Relaxed structures: YCuIn5

One point defect at a time was put into YCuIn5: Y vacancy; Cu-on-In antisite (12-fold site). The perfect cell has 28 atoms. Its lattice was held, and the atoms relaxed.

YCuIn5 (P4/mmm), relaxed in PBEsol (our DFT code):
{"group": "P4/mmm", "cell": {"a": 4.578, "c": 7.506}, "sites": [["Cu", "1b", 0, 0, 0.5], ["In", "1c", 0.5, 0.5, 0], ["In", "4i", 0, 0.5, 0.3007], ["Y", "1a", 0, 0, 0]]}

YCuIn5 (P4/mmm), relaxed in r2SCAN+SOC (our DFT code):
{"group": "P4/mmm", "cell": {"a": 4.668, "c": 7.422}, "sites": [["Cu", "1b", 0, 0, 0.5], ["In", "1c", 0.5, 0.5, 0], ["In", "4i", 0, 0.5, 0.3008], ["Y", "1a", 0, 0, 0]]}

YCuIn5 (P4/mmm), relaxed in LDA (CP2K):
{"group": "P4/mmm", "cell": {"a": 4.53, "c": 7.432}, "sites": [["Cu", "1b", 0, 0, 0.5], ["In", "1c", 0.5, 0.5, 0], ["In", "4i", 0, 0.5, 0.3], ["Y", "1a", 0, 0, 0]]}

A neutral Y vacancy in YCuIn5 (P4/mmm), 28-atom cell, relaxed in r2SCAN (our DFT code):
{"group": "I4/mmm", "cell": {"a": 9.352, "c": 14.82}, "sites": [["Cu", "4d", 0, 0.5, 0.25], ["Cu", "4e", 0, 0, 0.2542], ["In", "8h", 0.2439, 0.2439, 0], ["In", "16n", 0, 0.2412, 0.1457], ["In", "16n", 0, 0.2523, 0.3492], ["Y", "2b", 0, 0, 0.5], ["Y", "4c", 0, 0.5, 0]]}

A neutral Y vacancy in YCuIn5 (P4/mmm), 28-atom cell, relaxed in PBEsol (our DFT code):
{"group": "I4/mmm", "cell": {"a": 9.156, "c": 15.012}, "sites": [["Cu", "4d", 0, 0.5, 0.25], ["Cu", "4e", 0, 0, 0.2532], ["In", "8h", 0.2428, 0.2428, 0], ["In", "16n", 0, 0.2436, 0.1471], ["In", "16n", 0, 0.2517, 0.3497], ["Y", "2b", 0, 0, 0.5], ["Y", "4c", 0, 0.5, 0]]}

A neutral Y vacancy in YCuIn5 (P4/mmm), 28-atom cell, relaxed in r2SCAN+SOC (our DFT code):
{"group": "I4/mmm", "cell": {"a": 9.337, "c": 14.845}, "sites": [["Cu", "4d", 0, 0.5, 0.25], ["Cu", "4e", 0, 0, 0.2541], ["In", "8h", 0.2437, 0.2437, 0], ["In", "16n", 0, 0.2413, 0.1458], ["In", "16n", 0, 0.2523, 0.3491], ["Y", "2b", 0, 0, 0.5], ["Y", "4c", 0, 0.5, 0]]}

A neutral Cu-on-In antisite (12-fold site) in YCuIn5 (P4/mmm), 28-atom cell, relaxed in r2SCAN (our DFT code):
{"group": "I4/mmm", "cell": {"a": 9.352, "c": 14.82}, "sites": [["Cu", "2a", 0, 0, 0], ["Cu", "8f", 0.25, 0.25, 0.25], ["In", "2b", 0, 0, 0.5], ["In", "4c", 0, 0.5, 0], ["In", "16n", 0, 0.2373, 0.1442], ["In", "16n", 0, 0.2532, 0.3473], ["Y", "8h", 0.2473, 0.2473, 0.5]]}

A neutral Cu-on-In antisite (12-fold site) in YCuIn5 (P4/mmm), 28-atom cell, relaxed in PBEsol (our DFT code):
{"group": "I4/mmm", "cell": {"a": 9.156, "c": 15.012}, "sites": [["Cu", "2b", 0, 0, 0.5], ["Cu", "8f", 0.25, 0.25, 0.25], ["In", "2a", 0, 0, 0], ["In", "4c", 0, 0.5, 0], ["In", "16n", 0, 0.2393, 0.3553], ["In", "16n", 0, 0.2525, 0.1525], ["Y", "8h", 0.2482, 0.2482, 0]]}

A neutral Cu-on-In antisite (12-fold site) in YCuIn5 (P4/mmm), 28-atom cell, relaxed in r2SCAN+SOC (our DFT code):
{"group": "I4/mmm", "cell": {"a": 9.337, "c": 14.845}, "sites": [["Cu", "2b", 0, 0, 0.5], ["Cu", "8f", 0.25, 0.25, 0.25], ["In", "2a", 0, 0, 0], ["In", "4c", 0, 0.5, 0], ["In", "16n", 0, 0.2375, 0.3557], ["In", "16n", 0, 0.2532, 0.1527], ["Y", "8h", 0.2474, 0.2474, 0]]}

A neutral Cu-on-In antisite (12-fold site) in YCuIn5 (P4/mmm), 28-atom cell, relaxed in LDA (CP2K):
{"group": "I4/mmm", "cell": {"a": 9.06, "c": 14.865}, "sites": [["Cu", "2b", 0, 0, 0.5], ["Cu", "8f", 0.25, 0.25, 0.25], ["In", "2a", 0, 0, 0], ["In", "4c", 0, 0.5, 0], ["In", "16n", 0, 0.2391, 0.3559], ["In", "16n", 0, 0.2524, 0.1523], ["Y", "8h", 0.2479, 0.2479, 0]]}
